Computed properties of ZnGa2SnN4 (I-4)

The starting structure is that of InAlN2 (I-42d), with In replaced by Ga and Al replaced by equal parts of Zn and Sn in one ordered arrangement.

Structure relaxed by r2SCAN in the program VASP. Also run on that structure: the hybrid HSE06 (VASP).

Computing times, on virtual CPUs of a shared Intel Xeon server
Method | k-points | One run
r2SCAN (VASP) | 8×8×8 | 3.9 min on 4 CPUs
MS2 (VASP) | 8×8×8 | 14 min on 2 CPUs
HLE17 (VASP) | 8×8×8 | 8.3 min on 2 CPUs
revPBE0 (VASP) | 4×4×4 | 11 min on 8 CPUs
HSE06 (VASP) | 5×5×5 | 15 min on 16 CPUs
One run is the wall time to compute the 8-atom cell from scratch, at fixed geometry with those k-points, plus any analysis of its bands, orbitals and charges, which differs between methods. Semilocal runs correct the energies, forces and stresses of revPBE0 (VASP) for a coarse k-mesh, and a single run's time leaves them out.

A mobility here is the drift mobility that phonons alone allow, with no impurities, defects or alloy disorder; a Hall mobility can be 0.6 to 2 times that. It is from the Boltzmann equation at the r2SCAN geometry, with bands fitted to a separate HSE06 run and spin–orbit coupling added. The phonons and couplings are PBEsol's, as the program for them takes no meta-GGA. The phonons are adjusted to match the speeds of sound and zone-centre vibrations of r2SCAN (VASP), and PBEsol's permittivity is lowered by a rule tuned to measured ones. In tests with r2SCAN the mobility was 0.7 to 1.2 times the highest measured one for the purest crystals (Si, Ge, GaAs and InP). Across 33 crystals this ratio was typically 1.3, as it was with PBEsol, and between 0.8 and 5 in four cases out of five. A change of under about 10% can be numerical.

Property | r2SCAN | HSE06
Band gap (eV) | 1.12 | 1.95
Formation energy (eV/atom) | −0.388 | n/a
Volume per atom (Å³) | 12.42 | n/a
Electron mobility at 300 K (mean over directions), in cm²/(V s) | 1749 | n/a

In r2SCAN the gap is direct; the valence edge is mainly N p. revPBE0 typically makes a semiconductor's gap 0.6 eV too wide. The hybrid revPBE0 in the program VASP disagrees on the band gap, giving 2.62 eV.

At 0 K, r2SCAN finds no imaginary vibration at the zone centre.

data_ZnGa2SnN4
_symmetry_space_group_name_H-M 'I-4'
_symmetry_Int_Tables_number 82
_cell_length_a 4.644
_cell_length_b 4.644
_cell_length_c 9.213
_cell_angle_alpha 90
_cell_angle_beta 90
_cell_angle_gamma 90
loop_
_atom_site_label
_atom_site_fract_x
_atom_site_fract_y
_atom_site_fract_z
N1 0.2693 0.2516 0.1263
Zn1 0 0.5 0.25
Ga1 0.5 0 0.25
Ga2 0 0 0.5
Sn1 0 0 0